Cubic MoHg7 from first principles

MoHg7 was derived from MoZn7 (Fm-3m) by replacing Zn by Hg.

Structure relaxed by PBEsol in the program GPAW. Relaxed separately: the machine-learned potential PET-OMat-S.

Computing times, on virtual CPUs of a shared server
Method | k-points | One run
PBEsol (GPAW) | 8×8×8 | 81 s on 4 CPUs
revTPSS (VASP) | 8×8×8 | not given
PET-OMat-S | n/a | under 1 s on 1 CPU
One run is the wall time to compute the 8-atom cell from scratch, at fixed geometry with those k-points, plus any analysis of its bands, orbitals and charges, which differs between methods.

A machine-learned potential finds that this structure, once disturbed, distorts and gains at least 96 meV per atom. The density of states is a broadened average over interpolated bands, and can be 20% or more from the value at the Fermi level itself. The orbitals' densities at the program's own Fermi level add up to more than the PBEsol density of states. Two such values in three are over 10% too low, and some by half.

The crystal is cubic, Fm-3m (No. 225), with a = 8.678 Å. Its sites are Hg 24d (0, 1/4, 1/4), 4b (0, 0, 1/2); Mo 4a (0, 0, 0).

At 0 K, PET-OMat-S finds a vibration that is very soft or unstable. In PBEsol it is unstable against its elements.

Property | Method and value
Formation energy (eV/atom) | PBEsol gives 0.207, PET-OMat-S gives 0.345
Volume per atom (Å³) | PBEsol gives 20.42, PET-OMat-S gives 22.10
Bulk modulus (GPa) | PET-OMat-S gives 78
Density of states at E_F (states/eV per atom) | PBEsol gives 0.28

It has no band gap in PBEsol, and the states at the Fermi level are mainly Mo d. Local-orbital PBE in the program SIESTA disagrees on the formation energy, giving 0.010 eV/atom.